Computed properties of Cs2Pb2Br3Cl3 (R-3m)

Cs2Pb2Br3Cl3 was modelled from CsPbCl3 (Pm-3m) by making a 1 + 1 superlattice of Cl and Br (111) planes.

GPAW relaxed the cell in PBEsol, with GPAW's PBE PAW data sets, plane waves to 550 eV, Gaussian smearing of 0.02 eV. That geometry also served for the hybrid HSE06@PBE (GPAW). A copy was also relaxed with the machine-learned potential PET-OMat-S.

Computing times, on virtual CPUs of a shared server
Method | k-points | One run
PBEsol (GPAW) | 4×4×4 | 2.5 min on 4 CPUs
r2SCAN (VASP) | 4×4×4 | not given
HSE06@PBE (GPAW) | 2×2×2 | 76 s on 4 CPUs
PET-OMat-S | n/a | under 1 s on 1 CPU
One run is the wall time to compute the 10-atom cell from scratch, at fixed geometry with those k-points, plus any analysis of its bands, orbitals and charges, which differs between methods.

A machine-learned potential finds that this structure, once disturbed, distorts and gains at least 14 meV per atom. Spin-orbit coupling is left out of the properties listed below, though the crystal holds Pb. The formation energy's elemental references include the Br2 molecule. A review of the runs doubts the band gap from HSE06@PBE (GPAW), as the k-mesh, or the interpolation on it, may be too coarse.

Property | Method and value
Band gap (eV) | PBEsol gives 1.55, HSE06@PBE gives 2.25
Formation energy (eV/atom) | PBEsol gives −1.482, PET-OMat-S gives −1.567
Volume per atom (Å³) | PBEsol gives 37.78, PET-OMat-S gives 40.46
Bulk modulus (GPa) | PET-OMat-S gives 20
Harmonic-mean electron mass (m_e) | PBEsol gives 0.216

In PBEsol the gap is direct in this ordered cell; the valence edge is mainly Pb s, Br p and Cl p; the conduction edge is mainly Pb p.

A sample of this composition has been made, with a cell that fits Pnma (Mastej et al., 2025).

At 0 K, PET-OMat-S finds it unstable, with imaginary vibration at the zone centre (down to 41i cm⁻¹).

{"space_group": "R-3m (No. 166, hexagonal axes)", "abc_angstrom": [8.116, 8.116, 19.868], "angles": [90, 90, 120], "sites": [["Br", "9e", 0, 0.5, 0], ["Cl", "9d", 0, 0.5, 0.5], ["Cs", "3a", 0, 0, 0], ["Cs", "3b", 0, 0, 0.5], ["Pb", "6c", 0, 0, 0.2444]]}